Relaxed structures: BaScAgS2Se

Hydrostatic pressure was applied to BaScAgS2Se. The atoms and the lattice relaxed at each pressure.

BaScAgS2Se (Cmcm), relaxed in r2SCAN+D3(BJ)-ATM+SOC (our DFT code):
{"group": "Cmcm", "cell": {"a": 4.029, "b": 13.788, "c": 10.208}, "sites": [["Ag", "4c", 0, 0.4625, 0.75], ["Ba", "4c", 0, 0.2438, 0.25], ["S", "8f", 0, 0.3734, 0.542], ["Sc", "4a", 0, 0, 0], ["Se", "4c", 0, 0.0794, 0.75]]}

BaScAgS2Se (Cmcm), relaxed in rev-vdW-DF2 (CP2K):
{"group": "Cmcm", "cell": {"a": 4.054, "b": 13.884, "c": 10.243}, "sites": [["Ag", "4c", 0, 0.4615, 0.75], ["Ba", "4c", 0, 0.2427, 0.25], ["S", "8f", 0, 0.3737, 0.5398], ["Sc", "4a", 0, 0, 0], ["Se", "4c", 0, 0.0793, 0.75]]}

BaScAgS2Se (Cmcm), at 1 GPa, relaxed in r2SCAN (our DFT code):
{"group": "Cmcm", "cell": {"a": 4.03, "b": 13.772, "c": 10.205}, "sites": [["Ag", "4c", 0, 0.4624, 0.75], ["Ba", "4c", 0, 0.2438, 0.25], ["S", "8f", 0, 0.3733, 0.5418], ["Sc", "4a", 0, 0, 0], ["Se", "4c", 0, 0.0793, 0.75]]}

BaScAgS2Se (Cmcm), at 1 GPa, relaxed in PBEsol (our DFT code):
{"group": "Cmcm", "cell": {"a": 3.977, "b": 13.594, "c": 10.022}, "sites": [["Ag", "4c", 0, 0.4643, 0.75], ["Ba", "4c", 0, 0.242, 0.25], ["S", "8f", 0, 0.3721, 0.5421], ["Sc", "4a", 0, 0, 0], ["Se", "4c", 0, 0.0817, 0.75]]}

BaScAgS2Se (Cmcm), at 1 GPa, relaxed in r2SCAN+D3(BJ)-ATM+SOC (our DFT code):
{"group": "Cmcm", "cell": {"a": 4.012, "b": 13.696, "c": 10.147}, "sites": [["Ag", "4c", 0, 0.462, 0.75], ["Ba", "4c", 0, 0.2438, 0.25], ["S", "8f", 0, 0.3724, 0.5412], ["Sc", "4a", 0, 0, 0], ["Se", "4c", 0, 0.0794, 0.75]]}

BaScAgS2Se (Cmcm), at 2 GPa, relaxed in r2SCAN (our DFT code):
{"group": "Cmcm", "cell": {"a": 4.013, "b": 13.683, "c": 10.145}, "sites": [["Ag", "4c", 0, 0.462, 0.75], ["Ba", "4c", 0, 0.2438, 0.25], ["S", "8f", 0, 0.3723, 0.5411], ["Sc", "4a", 0, 0, 0], ["Se", "4c", 0, 0.0793, 0.75]]}

BaScAgS2Se (Cmcm), at 2 GPa, relaxed in PBEsol (our DFT code):
{"group": "Cmcm", "cell": {"a": 3.961, "b": 13.506, "c": 9.965}, "sites": [["Ag", "4c", 0, 0.4638, 0.75], ["Ba", "4c", 0, 0.2421, 0.25], ["S", "8f", 0, 0.3711, 0.5412], ["Sc", "4a", 0, 0, 0], ["Se", "4c", 0, 0.0816, 0.75]]}

BaScAgS2Se (Cmcm), at 2 GPa, relaxed in r2SCAN+D3(BJ)-ATM+SOC (our DFT code):
{"group": "Cmcm", "cell": {"a": 3.995, "b": 13.612, "c": 10.09}, "sites": [["Ag", "4c", 0, 0.4618, 0.75], ["Ba", "4c", 0, 0.2437, 0.25], ["S", "8f", 0, 0.3715, 0.5407], ["Sc", "4a", 0, 0, 0], ["Se", "4c", 0, 0.0795, 0.75]]}

BaScAgS2Se (Cmcm), at 3 GPa, relaxed in r2SCAN (our DFT code):
{"group": "Cmcm", "cell": {"a": 3.997, "b": 13.601, "c": 10.091}, "sites": [["Ag", "4c", 0, 0.4617, 0.75], ["Ba", "4c", 0, 0.2438, 0.25], ["S", "8f", 0, 0.3714, 0.5405], ["Sc", "4a", 0, 0, 0], ["Se", "4c", 0, 0.0794, 0.75]]}

BaScAgS2Se (Cmcm), at 3 GPa, relaxed in PBEsol (our DFT code):
{"group": "Cmcm", "cell": {"a": 3.946, "b": 13.426, "c": 9.913}, "sites": [["Ag", "4c", 0, 0.4634, 0.75], ["Ba", "4c", 0, 0.2422, 0.25], ["S", "8f", 0, 0.3702, 0.5406], ["Sc", "4a", 0, 0, 0], ["Se", "4c", 0, 0.0817, 0.75]]}

BaScAgS2Se (Cmcm), at 3 GPa, relaxed in r2SCAN+D3(BJ)-ATM+SOC (our DFT code):
{"group": "Cmcm", "cell": {"a": 3.98, "b": 13.533, "c": 10.039}, "sites": [["Ag", "4c", 0, 0.4615, 0.75], ["Ba", "4c", 0, 0.2436, 0.25], ["S", "8f", 0, 0.3707, 0.5401], ["Sc", "4a", 0, 0, 0], ["Se", "4c", 0, 0.0796, 0.75]]}

BaScAgS2Se (Cmcm), at 3 GPa, relaxed in rev-vdW-DF2 (CP2K):
{"group": "Cmcm", "cell": {"a": 4.002, "b": 13.616, "c": 10.068}, "sites": [["Ag", "4c", 0, 0.4609, 0.75], ["Ba", "4c", 0, 0.2422, 0.25], ["S", "8f", 0, 0.371, 0.5381], ["Sc", "4a", 0, 0, 0], ["Se", "4c", 0, 0.08, 0.75]]}
